Relaxed structures: Ca2Pd6Ge3

One point defect at a time was put into Ca2Pd6Ge3: Pd-on-Ge antisite; Pd vacancy (10-fold site); Ge-on-Pd antisite (10-fold site). The perfect cell has 33 atoms. Its lattice was held, and the atoms relaxed.

Ca2Pd6Ge3 (P31m), relaxed in r2SCAN:
{"group": "P31m", "cell": {"a": 7.392, "c": 4.271}, "sites": [["Ca", "2b", "1/3", "2/3", 0], ["Ge", "3c", 0, 0.3773, 0.5003], ["Pd", "3c", 0, 0.2129, 0.0001], ["Pd", "3c", 0, 0.7083, 0.4996]]}

Ca2Pd6Ge3 (P31m), relaxed in PBEsol:
{"group": "P31m", "cell": {"a": 7.289, "c": 4.274}, "sites": [["Ca", "2b", "1/3", "2/3", 0.0001], ["Ge", "3c", 0, 0.6174, 0.4999], ["Pd", "3c", 0, 0.2833, 0.5001], ["Pd", "3c", 0, 0.7858, 0.9999]]}

A neutral Pd-on-Ge antisite in Ca2Pd6Ge3 (P31m), 33-atom cell, relaxed in r2SCAN:
33
Lattice="7.3916 0 4.2713 -3.6958 6.4013 4.2713 -3.6958 -6.4013 4.2713" pbc="T T T"
Pd 3.177 0 2.139
Ge -1.418 -2.416 2.156
Ge -1.418 2.416 2.156
Ca 3.671 -2.073 4.221
Pd 1.533 0 4.249
Ca 3.671 2.073 4.221
Ca -0.042 -4.317 4.312
Pd -0.819 -1.358 4.274
Pd -0.819 1.358 4.274
Ca -0.042 4.317 4.312
Pd -2.652 -4.573 6.425
Ge 2.314 -3.921 6.412
Ge -1.461 -2.439 6.382
Pd 1.027 -1.872 6.394
Ge -4.642 0 6.419
Pd -2.199 0 6.426
Ge 2.716 0 6.387
Pd 5.171 0 6.384
Pd 1.027 1.872 6.394
Ge -1.461 2.439 6.382
Ge 2.314 3.921 6.412
Pd -2.652 4.573 6.425
Ca 3.655 -2.101 8.55
Pd -0.804 -1.41 8.505
Pd 1.523 0 8.541
Pd -0.804 1.41 8.505
Ca 3.655 2.101 8.55
Pd 2.926 -5.006 8.581
Pd -5.83 0 8.562
Pd 2.926 5.006 8.581
Pd 1.052 -1.863 10.677
Pd -1.563 0 10.682
Pd 1.052 1.863 10.677

A neutral Pd-on-Ge antisite in Ca2Pd6Ge3 (P31m), 33-atom cell, relaxed in PBEsol:
33
Lattice="7.2887 0 4.2744 -3.6443 6.3122 4.2744 -3.6443 -6.3122 4.2744" pbc="T T T"
Pd 3.169 0 2.141
Ge -1.404 -2.412 2.157
Ge -1.404 2.412 2.157
Ca 3.62 -2.04 4.226
Ca 3.62 2.04 4.226
Ca -0.048 -4.26 4.318
Pd -0.816 -1.348 4.285
Pd 1.525 0 4.26
Pd -0.816 1.348 4.285
Ca -0.048 4.26 4.318
Pd -2.635 -4.58 6.433
Ge 2.249 -3.845 6.414
Ge -1.467 -2.446 6.39
Pd 0.981 -1.79 6.399
Ge -4.54 0 6.418
Pd -2.106 0 6.428
Ge 2.724 0 6.399
Pd 5.163 0 6.396
Pd 0.981 1.79 6.399
Ge -1.467 2.446 6.39
Ge 2.249 3.845 6.414
Pd -2.635 4.58 6.433
Pd -0.799 -1.4 8.508
Pd 1.508 0 8.546
Pd -0.799 1.4 8.508
Pd 2.88 -4.931 8.582
Ca 3.606 -2.076 8.552
Pd -5.736 0 8.564
Ca 3.606 2.076 8.552
Pd 2.88 4.931 8.582
Pd 1.009 -1.793 10.679
Pd -1.483 0 10.683
Pd 1.009 1.793 10.679

A neutral Pd vacancy (10-fold site) in Ca2Pd6Ge3 (P31m), 33-atom cell, relaxed in r2SCAN:
32
Lattice="7.3916 0 4.2713 -3.6958 6.4013 4.2713 -3.6958 -6.4013 4.2713" pbc="T T T"
Ge -1.365 -2.397 2.127
Ge -1.365 2.397 2.127
Ge 2.748 0 2.168
Ca -0.095 -4.327 4.28
Pd -0.79 -1.366 4.296
Pd 1.569 0 4.311
Pd -0.79 1.366 4.296
Ca -0.095 4.327 4.28
Ge 2.304 -4.009 6.41
Ge -1.413 -2.425 6.415
Pd 1.081 -1.887 6.413
Ge -4.683 0 6.396
Pd -2.214 0 6.411
Ge 2.805 0 6.41
Pd 5.257 0 6.383
Pd 1.081 1.887 6.413
Ge -1.413 2.425 6.415
Ge 2.304 4.009 6.41
Pd -2.603 -4.553 6.465
Pd -2.603 4.553 6.465
Pd 3.029 -5.056 8.529
Ca 0.042 -4.278 8.546
Ca 3.704 -2.13 8.529
Pd -0.815 -1.363 8.531
Pd 1.553 0 8.512
Pd -0.815 1.363 8.531
Ca 3.704 2.13 8.529
Ca 0.042 4.278 8.546
Pd 3.029 5.056 8.529
Pd 1.096 -1.892 10.6
Pd 1.096 1.892 10.6
Pd -2.189 0 10.689

A neutral Pd vacancy (10-fold site) in Ca2Pd6Ge3 (P31m), 33-atom cell, relaxed in PBEsol:
32
Lattice="7.2887 0 4.2744 -3.6443 6.3122 4.2744 -3.6443 -6.3122 4.2744" pbc="T T T"
Ge -1.361 -2.399 2.128
Ge -1.361 2.399 2.128
Ge 2.759 0 2.179
Ca -0.102 -4.271 4.283
Pd -0.783 -1.356 4.298
Pd 1.558 0 4.317
Pd -0.783 1.356 4.298
Ca -0.102 4.271 4.283
Ge 2.253 -3.918 6.414
Ge -1.413 -2.424 6.42
Pd 1.034 -1.81 6.42
Ge -4.575 0 6.389
Pd -2.126 0 6.413
Ge 2.804 0 6.415
Pd 5.247 0 6.394
Pd 1.034 1.81 6.42
Ge -1.413 2.424 6.42
Ge 2.253 3.918 6.414
Pd -2.593 -4.544 6.469
Pd -2.593 4.544 6.469
Pd 2.982 -4.978 8.535
Ca 3.653 -2.1 8.531
Pd -0.815 -1.352 8.538
Pd 1.536 0 8.515
Pd -0.815 1.352 8.538
Ca 3.653 2.1 8.531
Pd 2.982 4.978 8.535
Ca 0.046 -4.215 8.556
Ca 0.046 4.215 8.556
Pd 1.052 -1.818 10.606
Pd 1.052 1.818 10.606
Pd -2.092 0 10.7

A neutral Ge-on-Pd antisite (10-fold site) in Ca2Pd6Ge3 (P31m), 33-atom cell, relaxed in r2SCAN:
33
Lattice="7.3916 0 4.2713 -3.6958 6.4013 4.2713 -3.6958 -6.4013 4.2713" pbc="T T T"
Ge -1.404 -2.434 2.139
Ge 2.809 0 2.148
Ge -1.404 2.434 2.139
Ca -3.693 -2.123 4.275
Ca 3.665 -2.14 4.269
Pd -0.775 -1.367 4.254
Pd 1.573 0 4.275
Pd -0.775 1.367 4.254
Ca -3.693 2.123 4.275
Ca 3.665 2.14 4.269
Pd -2.607 -4.524 6.376
Ge 2.289 -3.978 6.416
Ge -1.373 -2.416 6.397
Pd 1.077 -1.856 6.402
Ge -4.549 0 6.385
Pd -2.104 0 6.416
Ge 2.797 0 6.405
Pd 5.229 0 6.38
Pd 1.077 1.856 6.402
Ge -1.373 2.416 6.397
Ge 2.289 3.978 6.416
Pd -2.607 4.524 6.376
Ca -3.664 -2.116 8.537
Ge -6.081 0 8.532
Pd 1.589 0 8.535
Ca -3.664 2.116 8.537
Pd 2.916 -5.045 8.553
Pd -0.766 -1.365 8.555
Pd -0.766 1.365 8.555
Pd 2.916 5.045 8.553
Pd 1.083 -1.839 10.722
Pd -2.15 0 10.698
Pd 1.083 1.839 10.722

A neutral Ge-on-Pd antisite (10-fold site) in Ca2Pd6Ge3 (P31m), 33-atom cell, relaxed in PBEsol:
33
Lattice="7.2887 0 4.2744 -3.6443 6.3122 4.2744 -3.6443 -6.3122 4.2744" pbc="T T T"
Ge -1.4 -2.434 2.146
Ge -1.4 2.434 2.146
Ge 2.818 0 2.176
Ca -3.638 -2.098 4.273
Ca 3.615 -2.112 4.276
Pd -0.767 -1.358 4.261
Pd 1.557 0 4.283
Pd -0.767 1.358 4.261
Ca -3.638 2.098 4.273
Ca 3.615 2.112 4.276
Pd -2.599 -4.526 6.385
Ge 2.24 -3.891 6.414
Ge -1.377 -2.422 6.401
Pd 1.03 -1.78 6.408
Ge -4.44 0 6.371
Pd -2.01 0 6.418
Ge 2.797 0 6.409
Pd 5.218 0 6.399
Pd 1.03 1.78 6.408
Ge -1.377 2.422 6.401
Ge 2.24 3.891 6.414
Pd -2.599 4.526 6.385
Ca -3.618 -2.078 8.544
Ge -6 0 8.545
Pd 1.576 0 8.537
Ca -3.618 2.078 8.544
Pd 2.855 -4.961 8.557
Pd -0.759 -1.354 8.558
Pd -0.759 1.354 8.558
Pd 2.855 4.961 8.557
Pd 1.043 -1.757 10.721
Pd -2.059 0 10.693
Pd 1.043 1.757 10.721
